Relaxed structures: Co4CuAl5

Films of Co4CuAl5 were cut with (110) or (101) faces. Each has the bulk's composition, and bare surfaces. Indices refer to the conventional cell of the ordered crystal (P4/mmm). On the cubic axes of the simpler crystal in which Co and Cu aren't told apart, (110) is of the type {110} and (101) is of the type {510}. The in-plane lattice was held at the bulk's, and all atoms relaxed.

The (110) surface of Co4CuAl5 (P4/mmm), 8.0 Å film, relaxed in r2SCAN:
40
Lattice="14.512 0 0 0 3.9929 0 0 0 18.9857" pbc="T T F"
Al 1.605 0 6.442
Al 4.434 0 6.413
Al 7.256 0 6.414
Al 10.078 0 6.413
Al 12.907 0 6.442
Cu 0 1.996 6.534
Co 3.004 1.996 6.576
Co 5.844 1.996 6.575
Co 8.668 1.996 6.575
Co 11.508 1.996 6.576
Cu 0 0 8.521
Co 3.022 0 8.515
Co 5.852 0 8.506
Co 8.66 0 8.506
Co 11.49 0 8.515
Al 1.616 1.996 8.486
Al 4.44 1.996 8.492
Al 7.256 1.996 8.492
Al 10.072 1.996 8.492
Al 12.896 1.996 8.486
Al 1.616 0 10.5
Al 4.44 0 10.494
Al 7.256 0 10.494
Al 10.072 0 10.494
Al 12.896 0 10.5
Cu 0 1.996 10.464
Co 3.022 1.996 10.471
Co 5.852 1.996 10.48
Co 8.66 1.996 10.48
Co 11.49 1.996 10.471
Co 3.004 0 12.41
Co 5.844 0 12.411
Co 8.668 0 12.411
Co 11.508 0 12.41
Cu 0 0 12.452
Al 1.605 1.996 12.544
Al 12.907 1.996 12.544
Al 4.434 1.996 12.573
Al 7.256 1.996 12.572
Al 10.078 1.996 12.573

The (110) surface of Co4CuAl5 (P4/mmm), 8.0 Å film, relaxed in PBEsol:
40
Lattice="14.5197 0 0 0 3.9903 0 0 0 18.9857" pbc="T T F"
Al 1.616 0 6.433
Al 4.441 0 6.397
Al 7.26 0 6.399
Al 10.078 0 6.397
Al 12.904 0 6.433
Cu 0 1.995 6.546
Co 3.012 1.995 6.584
Co 5.85 1.995 6.58
Co 8.67 1.995 6.58
Co 11.508 1.995 6.584
Cu 0 0 8.517
Co 3.023 0 8.514
Co 5.856 0 8.501
Co 8.664 0 8.501
Co 11.497 0 8.514
Al 1.623 1.995 8.488
Al 4.446 1.995 8.498
Al 7.26 1.995 8.499
Al 10.074 1.995 8.498
Al 12.897 1.995 8.488
Al 1.623 0 10.498
Al 4.446 0 10.488
Al 7.26 0 10.487
Al 10.074 0 10.488
Al 12.897 0 10.498
Cu 0 1.995 10.469
Co 3.023 1.995 10.472
Co 5.856 1.995 10.485
Co 8.664 1.995 10.485
Co 11.497 1.995 10.472
Cu 0 0 12.44
Co 3.012 0 12.402
Co 5.85 0 12.406
Co 8.67 0 12.406
Co 11.508 0 12.402
Al 1.616 1.995 12.553
Al 4.441 1.995 12.588
Al 7.26 1.995 12.587
Al 10.078 1.995 12.588
Al 12.904 1.995 12.553

The (101) surface of Co4CuAl5 (P4/mmm), 11.1 Å film, spin-polarized, relaxed in r2SCAN:
40
Lattice="14.7841 0 0 0 2.8234 0 0 0 23.5402" pbc="T T F"
Al 1.214 1.412 6.427
Co 8.828 0 6.478
Co 11.37 0 6.899
Al 4.113 1.412 7.129
Cu 14.119 0 7.334
Al 7.026 1.412 7.509
Co 2.377 0 8.011
Al 9.729 1.412 8.229
Co 5.293 0 8.636
Al 12.45 1.412 8.63
Al 0.717 1.412 9.173
Co 8.041 0 9.314
Al 3.538 1.412 9.771
Co 10.867 0 9.87
Cu 13.687 0 10.366
Al 6.347 1.412 10.362
Co 1.82 0 10.864
Al 9.146 1.412 10.984
Co 4.658 0 11.463
Al 11.893 1.412 11.526
Al 0.201 1.412 12.014
Co 7.436 0 12.078
Al 2.948 1.412 12.556
Co 10.274 0 12.676
Cu 13.191 0 13.175
Al 5.747 1.412 13.178
Co 1.227 0 13.67
Al 8.556 1.412 13.769
Co 4.053 0 14.226
Al 11.378 1.412 14.368
Co 6.801 0 14.904
Al 14.428 1.412 14.91
Al 2.365 1.412 15.311
Co 9.717 0 15.529
Al 5.068 1.412 16.031
Cu 12.759 0 16.206
Al 7.981 1.412 16.411
Co 0.724 0 16.641
Co 3.266 0 17.063
Al 10.88 1.412 17.113

The (101) surface of Co4CuAl5 (P4/mmm), 11.1 Å film, spin-polarized, relaxed in PBEsol:
40
Lattice="14.7913 0 0 0 2.8216 0 0 0 23.5402" pbc="T T F"
Al 1.157 1.411 6.526
Co 8.823 0 6.579
Co 11.207 0 7.039
Al 4.102 1.411 7.167
Cu 14.024 0 7.31
Al 7.032 1.411 7.521
Co 2.411 0 8.079
Al 9.7 1.411 8.286
Co 5.306 0 8.645
Al 12.41 1.411 8.618
Al 0.673 1.411 9.193
Co 8.006 0 9.335
Al 3.558 1.411 9.794
Co 10.835 0 9.92
Cu 13.647 0 10.348
Al 6.343 1.411 10.378
Co 1.849 0 10.844
Al 9.133 1.411 11.001
Co 4.67 0 11.459
Al 11.901 1.411 11.555
Al 0.199 1.411 11.985
Co 7.43 0 12.081
Al 2.967 1.411 12.539
Co 10.251 0 12.696
Cu 13.245 0 13.192
Al 5.757 1.411 13.163
Co 1.265 0 13.62
Al 8.542 1.411 13.746
Co 4.094 0 14.205
Al 11.427 1.411 14.347
Co 6.794 0 14.895
Al 14.481 1.411 14.922
Al 2.4 1.411 15.255
Co 9.689 0 15.461
Al 5.068 1.411 16.019
Cu 12.867 0 16.23
Al 7.999 1.411 16.374
Co 0.893 0 16.501
Co 3.277 0 16.961
Al 10.943 1.411 17.014
